Relaxed structures: V3Ga

Shear strain was applied to V3Ga between [001] and [110]. The strain is the decrease of the right angle between them, in hundredths of a radian. Only the atoms relaxed in the strained cells.

V3Ga (Pm-3n), +1.8% shear strain between [001] and [110], spin-polarized, relaxed in PBE (VASP):
{"group": "C2/c", "cell": {"a": 6.77, "b": 6.77, "c": 4.787, "beta": 91.03}, "sites": [["Ga", "4d", 0.25, 0.25, 0.5], ["V", "4e", 0, 0.4964, 0.75], ["V", "8f", 0.1251, 0.1249, 0.9962]]}

V3Ga (Pm-3n), +3.6% shear strain between [001] and [110], spin-polarized, relaxed in PBE (VASP):
{"group": "C2/c", "cell": {"a": 6.771, "b": 6.77, "c": 4.788, "beta": 92.06}, "sites": [["Ga", "4d", 0.25, 0.25, 0.5], ["V", "4e", 0, 0.0068, 0.75], ["V", "8f", 0.1251, 0.3754, 0.9924]]}

V3Ga (Pm-3n), +5.4% shear strain between [001] and [110], spin-polarized, relaxed in PBE (VASP):
{"group": "C2/c", "cell": {"a": 6.772, "b": 6.77, "c": 4.789, "beta": 93.09}, "sites": [["Ga", "4d", 0.25, 0.25, 0.5], ["V", "4e", 0, 0.0095, 0.75], ["V", "8f", 0.1249, 0.3756, 0.9888]]}
